Relaxed structures: TaNb2N3

One point defect at a time was put into TaNb2N3: Nb vacancy; Ta vacancy; Nb-on-Ta antisite. The perfect cell has 24 atoms. Its lattice was held, and the atoms relaxed.

TaNb2N3 (P-6m2), relaxed in LDA (VASP):
{"group": "P-6m2", "cell": {"a": 2.918, "c": 8.542}, "sites": [["N", "1a", 0, 0, 0], ["N", "2g", 0, 0, 0.334], ["Nb", "2h", "1/3", "2/3", 0.1664], ["Ta", "1d", "1/3", "2/3", 0.5]]}

A neutral Nb vacancy in TaNb2N3 (P-6m2), 24-atom cell, relaxed in LDA (VASP):
{"group": "P3m1", "cell": {"a": 5.836, "c": 8.542}, "sites": [["N", "1b", "1/3", "2/3", 0.0038], ["N", "1b", "1/3", "2/3", 0.3306], ["N", "1b", "1/3", "2/3", 0.6659], ["N", "3d", 0.33, 0.165, 0.6658], ["N", "3d", 0.3505, 0.1752, 0.3377], ["N", "3d", 0.3508, 0.1754, 0.9964], ["Nb", "1a", 0, 0, 0.8467], ["Nb", "3d", 0.5014, 0.0027, 0.8337], ["Nb", "3d", 0.5048, 0.0096, 0.1663], ["Ta", "1a", 0, 0, 0.4865], ["Ta", "3d", 0.5011, 0.0022, 0.5001]]}

A neutral Ta vacancy in TaNb2N3 (P-6m2), 24-atom cell, relaxed in LDA (VASP):
{"group": "P-6m2", "cell": {"a": 5.836, "c": 8.542}, "sites": [["N", "1c", "1/3", "2/3", 0], ["N", "2h", "1/3", "2/3", 0.3391], ["N", "3j", 0.3296, 0.1648, 0], ["N", "6n", 0.3513, 0.1757, 0.3311], ["Nb", "2g", 0, 0, 0.1794], ["Nb", "6n", 0.5014, 0.0028, 0.1665], ["Ta", "3k", 0.5057, 0.0114, 0.5]]}

A neutral Nb-on-Ta antisite in TaNb2N3 (P-6m2), 24-atom cell, relaxed in LDA (VASP):
{"group": "P-6m2", "cell": {"a": 5.836, "c": 8.542}, "sites": [["N", "1c", "1/3", "2/3", 0], ["N", "2h", "1/3", "2/3", 0.3342], ["N", "3j", 0.3332, 0.1666, 0], ["N", "6n", 0.3351, 0.1675, 0.3338], ["Nb", "1b", 0, 0, 0.5], ["Nb", "2g", 0, 0, 0.1668], ["Nb", "6n", 0.5, 0, 0.1663], ["Ta", "3k", 0.5004, 0.0008, 0.5]]}
